Relaxed structures: ZnSe

In ZnSe, one Zn atom in 16 was replaced by Al, Ga or In. All runs used one cell of 32 atoms, in which the atoms and the lattice relaxed.

In substituting for Zn in ZnSe (F-43m), 1 in 16, spin-polarized, relaxed in PBEsol (VASP):
{"group": "I-43m", "cell": {"a": 11.38}, "sites": [["In", "2a", 0, 0, 0], ["Se", "8c", 0.1369, 0.1369, 0.8631], ["Se", "24g", 0.1233, 0.1233, 0.3743], ["Zn", "6b", 0, 0, 0.5], ["Zn", "24g", 0.0006, 0.2539, 0.2539]]}
